Relaxed structures: SiGe

In SiGe, one Ge atom in 14 was replaced by S or Bi. All runs used one cell of 28 atoms, in which the atoms and the lattice relaxed.

S substituting for Ge in SiGe (R-3m), 1 in 14, relaxed in PBEsol:
{"group": "R3", "cell": {"a": 10.283, "c": 19.505}, "sites": [["Ge", "3a", 0, 0, 0.4277], ["Ge", "9b", 0.0496, 0.8084, 0.0885], ["Ge", "9b", 0.0509, 0.8094, 0.9621], ["Ge", "9b", 0.1443, 0.4278, 0.4215], ["Ge", "9b", 0.147, 0.4251, 0.2945], ["S", "3a", 0, 0, 0.2794], ["Si", "3a", 0, 0, 0.7974], ["Si", "3a", 0, 0, 0.9186], ["Si", "9b", 0.0483, 0.8108, 0.4658], ["Si", "9b", 0.0547, 0.8122, 0.5852], ["Si", "9b", 0.1423, 0.4291, 0.9137], ["Si", "9b", 0.1436, 0.4285, 0.7943]]}

Bi substituting for Ge in SiGe (R-3m), 1 in 14, relaxed in PBEsol:
{"group": "R3", "cell": {"a": 10.431, "c": 19.397}, "sites": [["Bi", "3a", 0, 0, 0.1344], ["Ge", "3a", 0, 0, 0.9937], ["Ge", "9b", 0.0443, 0.2331, 0.8029], ["Ge", "9b", 0.0476, 0.2369, 0.6754], ["Ge", "9b", 0.1429, 0.7097, 0.1342], ["Ge", "9b", 0.1438, 0.7157, 0.0067], ["Si", "3a", 0, 0, 0.5109], ["Si", "3a", 0, 0, 0.6325], ["Si", "9b", 0.0492, 0.2406, 0.3009], ["Si", "9b", 0.0536, 0.2615, 0.1812], ["Si", "9b", 0.1396, 0.7161, 0.6309], ["Si", "9b", 0.14, 0.7119, 0.5105]]}
